Relaxed structures: Cd3ZnSSe3

In Cd3ZnSSe3, one Cd atom in 12 (site 1 of 3) was replaced by In or Au. All runs used one cell of 32 atoms, in which the atoms and the lattice relaxed.

Cd3ZnSSe3 (Pm), relaxed in r2SCAN+D4:
{"group": "Pm", "cell": {"a": 6.867, "b": 4.151, "c": 7.292, "beta": 90.39}, "sites": [["Cd", "1a", 0.5202, 0, 0.6759], ["Cd", "1a", 0.9935, 0, 0.3442], ["Cd", "1b", 0.4964, 0.5, 0.1587], ["S", "1a", 0.89, 0, 0.6835], ["Se", "1a", 0.3775, 0, 0.342], ["Se", "1b", 0.3518, 0.5, 0.8272], ["Se", "1b", 0.8798, 0.5, 0.1448], ["Zn", "1b", 0.9941, 0.5, 0.8239]]}

In substituting for Cd (site 1 of 3) in Cd3ZnSSe3 (Pm), 1 in 12, relaxed in r2SCAN:
32
Lattice="-6.9152 0 7.3074 6.9639 0 7.3531 6.9396 8.3704 0.0228" pbc="T T T"
Se 2.444 2.095 1.263
S -0.767 0 2.309
Cd 3.63 4.161 2.405
Se -4.317 0 4.808
Cd -0.007 0 4.813
Se 2.645 0 4.845
Cd -0.024 4.181 4.805
Se 2.632 4.185 4.841
Cd 6.916 4.189 4.828
Cd -3.44 2.111 6.155
Cd 3.492 2.096 6.165
Cd 3.5 6.259 6.177
Cd 10.431 6.274 6.188
Se -0.8 2.087 6.259
Se 6.134 2.1 6.284
Se 6.139 6.283 6.282
Zn -0.055 2.081 8.628
Se 2.462 2.091 8.614
Zn 6.933 2.131 8.635
Zn -0.007 6.24 8.612
Se 2.468 6.275 8.593
Se 9.402 6.279 8.637
Zn 6.884 6.29 8.651
S -0.732 4.177 9.648
Cd -3.318 0 9.694
S -0.751 0 9.651
In 3.622 0 9.723
Cd 3.654 4.21 9.735
S 6.208 4.194 9.671
Cd -0.044 0 12.139
Se 2.657 4.186 12.171
Se 6.158 6.27 13.615

In substituting for Cd (site 1 of 3) in Cd3ZnSSe3 (Pm), 1 in 12, relaxed in PBEsol:
32
Lattice="-6.8618 0 7.2481 6.9028 0 7.2865 6.8823 8.3094 0.0192" pbc="T T T"
Se 2.425 2.079 1.254
S -0.767 0 2.288
Cd 3.607 4.126 2.385
Se -4.286 0 4.782
Cd -0.02 0 4.772
Se 2.611 0 4.796
Cd -0.029 4.153 4.761
Se 2.605 4.153 4.797
Cd 6.853 4.156 4.78
Cd -3.412 2.101 6.105
Cd 3.461 2.076 6.105
Cd 3.47 6.208 6.124
Cd 10.343 6.233 6.124
Se -0.795 2.075 6.202
Se 6.08 2.083 6.222
Se 6.088 6.234 6.221
Se 2.445 2.085 8.536
Zn -0.018 6.197 8.544
Se 2.446 6.23 8.521
Zn -0.059 2.064 8.56
Zn 6.864 2.112 8.563
Zn 6.823 6.245 8.579
Se 9.327 6.224 8.555
Cd -3.288 0 9.611
S -0.748 0 9.568
In 3.582 0 9.642
S -0.728 4.145 9.566
S 6.154 4.165 9.585
Cd 3.627 4.183 9.653
Cd -0.05 0 12.03
Se 2.626 4.157 12.065
Se 6.101 6.226 13.489

In substituting for Cd (site 1 of 3) in Cd3ZnSSe3 (Pm), 1 in 12, relaxed in r2SCAN+D4:
32
Lattice="-6.8908 0 7.2769 6.9416 0 7.3245 6.9162 8.3322 0.0238" pbc="T T T"
Se 2.434 2.086 1.259
S -0.761 0 2.298
Cd 3.622 4.142 2.393
Se -4.305 0 4.788
Cd -0.005 0 4.791
Se 2.638 0 4.824
Cd -0.024 4.162 4.784
Se 2.623 4.166 4.819
Cd 6.892 4.17 4.808
Cd -3.426 2.101 6.13
Cd 3.482 2.088 6.142
Se -0.796 2.077 6.235
Cd 3.49 6.232 6.154
Cd 10.398 6.244 6.166
Se 6.114 2.091 6.263
Se 6.12 6.255 6.259
Zn -0.055 2.072 8.596
Se 2.451 2.084 8.579
Zn 6.911 2.118 8.605
Zn -0.006 6.214 8.581
Se 2.459 6.246 8.56
Se 9.367 6.249 8.603
Zn 6.862 6.26 8.619
S -0.746 0 9.612
S -0.727 4.158 9.609
S 6.189 4.174 9.632
Cd -3.3 0 9.652
In 3.613 0 9.682
Cd 3.647 4.19 9.693
Cd -0.045 0 12.089
Se 2.648 4.166 12.12
Se 6.139 6.241 13.564

Au substituting for Cd (site 1 of 3) in Cd3ZnSSe3 (Pm), 1 in 12, relaxed in r2SCAN:
32
Lattice="-6.9044 0 7.2886 6.9403 0 7.3223 6.9223 8.2322 0.0168" pbc="T T T"
Se 2.449 2.099 1.241
S -0.679 0 2.321
Cd 3.602 4.181 2.397
Se -4.28 0 4.614
Cd -0.035 0 4.813
Se 2.611 0 4.831
Cd -0.031 4.11 4.801
Se 2.615 4.103 4.832
Cd 6.891 4.122 4.818
Cd -3.502 1.985 6.091
Cd 3.421 6.247 6.108
Cd 3.45 2.046 6.223
Cd 10.372 6.186 6.24
Se -0.854 2.058 6.261
Se 6.091 2.058 6.275
Se 6.068 6.174 6.278
Se 2.467 6.133 8.547
Zn -0.054 2.033 8.605
Se 2.422 1.96 8.625
Zn 6.923 2.068 8.603
Zn 0.001 6.164 8.586
Zn 6.869 6.199 8.622
Se 9.344 6.272 8.642
Au 3.892 0 9.464
S -0.797 0 9.65
S -0.752 4.12 9.63
S 6.171 4.112 9.646
Cd -3.343 0 9.679
Cd 3.62 4.052 9.702
Cd 0.04 0 12.114
Se 2.633 4.129 12.137
Se 6.109 6.174 13.581

Au substituting for Cd (site 1 of 3) in Cd3ZnSSe3 (Pm), 1 in 12, relaxed in PBEsol:
32
Lattice="-6.8533 0 7.2162 6.884 0 7.2449 6.8686 8.1775 0.0144" pbc="T T T"
Se 2.43 2.074 1.226
S -0.695 0 2.294
Cd 3.578 4.139 2.363
Se -4.26 0 4.569
Cd -0.036 4.083 4.745
Cd -0.025 0 4.75
Se 2.597 0 4.782
Se 2.589 4.075 4.778
Cd 6.833 4.095 4.76
Cd -3.469 1.979 6.027
Cd 3.399 6.198 6.041
Se -0.847 2.04 6.185
Cd 3.419 2.037 6.163
Se 6.039 2.045 6.201
Se 6.022 6.137 6.199
Cd 10.287 6.141 6.177
Zn -0.044 2.029 8.516
Se 2.414 1.951 8.549
Zn 6.859 2.047 8.519
Zn -0.009 6.131 8.504
Se 2.446 6.103 8.457
Zn 6.824 6.148 8.53
Se 9.283 6.227 8.564
S -0.783 0 9.539
Au 3.826 0 9.454
S -0.75 4.094 9.526
S 6.119 4.083 9.54
Cd -3.303 0 9.578
Cd 3.593 4.038 9.593
Cd 0.016 0 11.98
Se 2.605 4.103 12.008
Se 6.054 6.133 13.431

Au substituting for Cd (site 1 of 3) in Cd3ZnSSe3 (Pm), 1 in 12, relaxed in r2SCAN+D4:
32
Lattice="-6.8816 0 7.2582 6.9189 0 7.2933 6.9002 8.1938 0.0175" pbc="T T T"
Se 2.441 2.091 1.234
S -0.67 0 2.313
Cd 3.595 4.162 2.385
Se -4.268 0 4.584
Cd -0.033 0 4.795
Se 2.604 0 4.812
Cd -0.03 4.09 4.78
Se 2.607 4.08 4.81
Cd 6.87 4.104 4.797
Cd -3.49 1.975 6.062
Cd 3.411 6.219 6.08
Se -0.853 2.049 6.237
Cd 3.442 2.036 6.204
Cd 10.342 6.158 6.222
Se 6.073 2.048 6.252
Se 6.048 6.145 6.255
Se 2.46 6.103 8.51
Zn -0.056 2.024 8.573
Se 2.409 1.95 8.595
Zn 6.904 2.059 8.571
Zn 0.004 6.135 8.553
Zn 6.844 6.17 8.59
Se 9.309 6.244 8.612
Au 3.887 0 9.426
Cd -3.332 0 9.637
S -0.796 0 9.611
S -0.747 4.101 9.59
S 6.153 4.092 9.608
Cd 3.614 4.031 9.661
Cd 0.038 0 12.062
Se 2.626 4.113 12.086
Se 6.092 6.146 13.528
